Crystal record: NiCu6Al (P4/mmm)

The starting structure is that of Cu3Al (Fm-3m), with 1/2 of the Al replaced by Ni in one ordered arrangement.

We optimised the atoms and lattice with plane-wave r2SCAN in our DFT code, keeping the symmetry. For comparison we relaxed it with the hybrid HSE06 (our DFT code), PBEsol (our DFT code) and the machine-learned potential MACE-MPA-0.

Computing times, on virtual CPUs of a shared Intel Xeon server
Method | k-points | One run
r2SCAN (our DFT code) | 11×11×6 | 2.6 min on 1 CPU
PBEsol (our DFT code) | 11×11×6 | 88 s on 1 CPU
mBEEF (VASP) | 11×11×6 | not given
r2SCAN+rVV10 (our DFT code) | 11×11×6 | 86 s on 1 CPU
HSE06 (our DFT code) | 9×9×5 | 1.7 min on 8 CPUs
MN12-SX (VASP) | 10×10×6 | not given
MACE-MPA-0 | n/a | under 1 s on 1 CPU
One run is the wall time to compute the 8-atom cell from scratch, at fixed geometry with those k-points, plus any analysis of its bands, orbitals and charges, which differs between methods. MN12-SX (VASP) takes its exact exchange from every second k-point along each axis.

The properties listed below are for a state with no moment on Ni. HSE06 tends to make a metal's bands too wide and its moments too large, so a GGA is often nearer to measurement. The density of states is a broadened average over interpolated bands, and can be 20% or more from the value at the Fermi level itself.

data_NiCu6Al
_symmetry_space_group_name_H-M 'P4/mmm'
_symmetry_Int_Tables_number 123
_cell_length_a 3.6
_cell_length_b 3.6
_cell_length_c 7.142
_cell_angle_alpha 90
_cell_angle_beta 90
_cell_angle_gamma 90
loop_
_atom_site_label
_atom_site_fract_x
_atom_site_fract_y
_atom_site_fract_z
Al1 0.5 0.5 0.5
Ni1 0 0 0
Cu1 0 0 0.5
Cu2 0 0.5 0.2442
Cu3 0.5 0.5 0

Property | r2SCAN | HSE06 | PBEsol | MACE-MPA-0
Formation energy (eV/atom) | −0.090 | −0.068 | −0.102 | −0.088
Volume per atom (Å³) | 11.57 | 11.96 | 11.47 | 12.05
Bulk modulus (GPa) | 165 | n/a | 168 | 135
Density of states at E_F (states/eV per atom) | 0.40 | 0.30 | 0.42 | n/a
Shear modulus (GPa) | 62 | n/a | 63 | 54
Debye temperature from elasticity (K) | 402 | n/a | 405 | 377
Highest phonon at Γ (cm⁻¹) | n/a | n/a | 306 | 282

It has no band gap in r2SCAN. It has none in HSE06 or MN12-SX either. The force field EAM disagrees on the shear modulus, giving 29 GPa.

At 0 K, PBEsol finds no imaginary vibration at the zone centre.